AlZr2Sn (I4/mmm)

AlZr2Sn was derived from MgZr2Sn (I4/mmm) by replacing Mg by Al.

Our DFT code relaxed the cell in r2SCAN, with our DFT code's soft PAW datasets, plane waves to 500 eV, Gaussian smearing of 0.1 eV. A copy was also relaxed with the hybrid HSE06 (our DFT code).

Computing times, on virtual CPUs of a shared AMD EPYC server
Method | k-points | One run
r2SCAN (our DFT code) | 12×12×12 | 58 s on 1 CPU
r2SCAN-L (VASP) | 12×12×12 | not given
r2SCAN+SOC (our DFT code) | 12×12×12 | 73 s on 2 CPUs
HSE06 (our DFT code) | 10×10×10 | 43 s on 8 CPUs
One run is the wall time to compute the 4-atom cell from scratch, at fixed geometry with those k-points, plus any analysis of its bands, orbitals and charges, which differs between methods.

The plasma energy is the unscreened one, from the bands' slopes on the Fermi surface, which was sampled on a fine grid of its own, and not on the k-mesh. It is not the plasmon's energy, which is shifted by transitions between bands. Among metals that have been measured, Drude fits to optical data mostly come within 10% of such values for simple and noble metals. They are up to about 40% lower for transition metals and their compounds, and lower still for strongly correlated ones. The mean over directions is a root mean square. The product ρλ of resistivity and mean free path follows from the Fermi surface alone, which was sampled on a fine grid of its own, and not on the k-mesh. It assumes one mean free path λ for all electrons, and gives neither ρ nor λ by itself. The smaller it is, the less resistivity a thin film's or wire's surfaces add. As a guide to real films it is rough: among metals that have been measured, fits to resistivity against thickness match it for some, and are larger for most, at times tenfold. The mean over directions is a harmonic one. HSE06 tends to make a metal's bands too wide and its moments too large, so a GGA is often nearer to measurement.

data_AlZr2Sn
_symmetry_space_group_name_H-M 'I4/mmm'
_symmetry_Int_Tables_number 139
_cell_length_a 4.361
_cell_length_b 4.361
_cell_length_c 8.672
_cell_angle_alpha 90
_cell_angle_beta 90
_cell_angle_gamma 90
loop_
_atom_site_label
_atom_site_fract_x
_atom_site_fract_y
_atom_site_fract_z
Al1 0 0 0
Zr1 0 0.5 0.25
Sn1 0 0 0.5

Method | Formation energy (eV/atom) | Volume per atom (Å³) | Drude plasma energy (mean over directions), in eV | Resistivity times mean free path, ρλ (mean over directions), in 10⁻¹⁶ Ω m²
r2SCAN | −0.492 | 20.62 | 5.45 | 11.7
HSE06 | −0.513 | 20.46 | n/a | n/a

It has no band gap in r2SCAN, and the states at the Fermi level are mainly Zr d. It has none in HSE06 either.

At 0 K, PBEsol in the program VASP finds no imaginary vibration at the zone centre, though the machine-learned potential MACE-MPA-0 finds it unstable against strain.